Zn4Si (I4/m)

This crystal was built from Al4Si (I4/m) by replacing Al by Zn.

Method
Our DFT code relaxed the cell in PBEsol, with our DFT code's soft PAW datasets, plane waves to 420 eV, Gaussian smearing of 0.1 eV. A copy was also relaxed with the hybrid HSE06 (our DFT code).

Computing times, on virtual CPUs of a shared AMD EPYC server
Method | k-points | One run
PBEsol (our DFT code) | 10×10×10 | 22 s on 1 CPU
r2SCAN (our DFT code) | 10×10×10 | 40 s on 1 CPU
HSE06 (our DFT code) | 8×8×8 | 39 s on 4 CPUs
HISS (our DFT code) | 8×8×8 | 32 s on 4 CPUs
One run is the wall time to compute the 5-atom cell from scratch, at fixed geometry with those k-points, plus any analysis of its bands, orbitals and charges, which differs between methods.

A machine-learned potential finds that this structure, once disturbed, distorts and gains at least 7 meV per atom. PBEsol: This metal's shear constants change too much with the k-mesh or smearing to give. The plasma energy is the unscreened one, from the bands' slopes on the Fermi surface, which was sampled on a fine grid of its own, and not on the k-mesh. It is not the plasmon's energy, which is shifted by transitions between bands. Among metals that have been measured, Drude fits to optical data mostly come within 10% of such values for simple and noble metals. They are up to about 40% lower for transition metals and their compounds, and lower still for strongly correlated ones. The mean over directions is a root mean square. The product ρλ of resistivity and mean free path follows from the Fermi surface alone, which was sampled on a fine grid of its own, and not on the k-mesh. It assumes one mean free path λ for all electrons, and gives neither ρ nor λ by itself. The smaller it is, the less resistivity a thin film's or wire's surfaces add. As a guide to real films it is rough: among metals that have been measured, fits to resistivity against thickness match it for some, and are larger for most, at times tenfold. The mean over directions is a harmonic one. HSE06 tends to make a metal's bands too wide and its moments too large, so a GGA is often nearer to measurement.

Properties
Property | Method and value
Formation energy (eV/atom) | PBEsol gives 0.127, HSE06 gives 0.179
Volume per atom (Å³) | PBEsol gives 14.38, HSE06 gives 15.22
Drude plasma energy (mean over directions), in eV | PBEsol gives 10.13
Resistivity times mean free path, ρλ (mean over directions), in 10⁻¹⁶ Ω m² | PBEsol gives 6.94

It has no band gap in PBEsol, and the states at the Fermi level are mainly Zn p and Zn s. It has none in HSE06 or HISS either. BLYP in the program VASP disagrees on the volume per atom, giving 16.82 Å³.

Stability
At 0 K, the machine-learned potential MACE-MPA-0 finds it unstable against strain. In PBEsol it is unstable against its elements.

Structure
The crystal is tetragonal (I4/m). Its primitive cell in JSON:
{"lattice_angstrom": [[-3.0633, 3.0633, 1.9156], [3.0633, -3.0633, 1.9156], [3.0633, 3.0633, -1.9156]], "species": ["Zn", "Zn", "Zn", "Zn", "Si"], "fractional": [[0.1997, 0.4021, 0.6018], [0.8003, 0.5979, 0.3982], [0.5979, 0.1997, 0.7976], [0.4021, 0.8003, 0.2024], [0.0, 0.0, 0.0]]}